Tetragonal Zr4RhGa from first principles

This crystal was modelled from Zr4PtGa (I422) by replacing Pt by Rh.

Structure relaxed by r2SCAN in our DFT code. Relaxed separately: the hybrid HSE06 (our DFT code).

Computing times, on virtual CPUs of a shared AMD EPYC server
Method | k-points | One run
r2SCAN (our DFT code) | 8×8×8 | 59 s on 1 CPU
r2SCAN+SOC (our DFT code) | 8×8×8 | 2.3 min on 1 CPU
MS-PBEl (VASP) | 8×8×8 | not given
HSE06 (our DFT code) | 7×7×7 | 62 s on 6 CPUs
HSE12s (our DFT code) | 7×7×7 | 68 s on 6 CPUs
One run is the wall time to compute the 6-atom cell from scratch, at fixed geometry with those k-points, plus any analysis of its bands, orbitals and charges, which differs between methods.

The plasma energy is the unscreened one, from the bands' slopes on the Fermi surface, which was sampled on a fine grid of its own, and not on the k-mesh. It is not the plasmon's energy, which is shifted by transitions between bands. Among metals that have been measured, Drude fits to optical data mostly come within 10% of such values for simple and noble metals. They are up to about 40% lower for transition metals and their compounds, and lower still for strongly correlated ones. The mean over directions is a root mean square, and can be far from the value in any one direction: here the values in the basal plane and along c differ by a factor of up to 1.9. The resistivity is only the part that phonons cause in a perfect, ordered crystal, by the Boltzmann equation with harmonic phonons and no thermal expansion. In tests, half of 74 compounds measured 1.1 to 2 times r2SCAN's value, or 1.2 to 2.1 times PBEsol's, in part from their defects. A quarter measured more, carbides often several times as much, and a few about a third less than was computed. With a mean free path under about 3 nm a real metal's resistivity begins to saturate. That is left out, and may be why PBEsol puts titanium's and vanadium's about 25% high. Vanadium's is 60% high in r2SCAN, which makes its coupling too strong. The mean over directions is the inverse of the mean conductivity, and is near a polycrystal's value. HSE06 tends to make a metal's bands too wide and its moments too large, so a GGA is often nearer to measurement.

The crystal is tetragonal (I422). Its primitive cell in POSCAR format:
Zr4RhGa
1.0
-3.3414 3.3414 2.6751
3.3414 -3.3414 2.6751
3.3414 3.3414 -2.6751
Ga Zr Rh
1 4 1
Direct
0.5 0.5 0
0.9089 0.4089 0.8178
0.4089 0.5911 0.5
0.5911 0.0911 0.1822
0.0911 0.9089 0.5
0 0 0

At 0 K, r2SCAN finds no imaginary vibration in a supercell of 48 atoms.

Property | r2SCAN | HSE06
Formation energy (eV/atom) | −0.558 | −0.575
Volume per atom (Å³) | 19.91 | 19.81
Resistivity from phonons at 300 K (mean over directions), in μΩ cm | 73 | n/a
Drude plasma energy (mean over directions), in eV | 3.12 | n/a

It has no band gap in r2SCAN, and the states at the Fermi level are mainly Zr d. It has none in HSE06 or HSE12s either.